Relaxed structures: HfZrO4

In HfZrO4, every O atom was replaced by S or Se. Each began in the structure of HfZrO4, and the atoms and the lattice relaxed within its symmetry.

HfZrS4 (P4/mmm), unstable to distortion according to a learned potential, relaxed in PBE (VASP):
{"group": "P4/mmm", "cell": {"a": 4.412, "c": 6.24}, "sites": [["Hf", "1d", 0.5, 0.5, 0.5], ["S", "4i", 0, 0.5, 0.2524], ["Zr", "1a", 0, 0, 0]]}
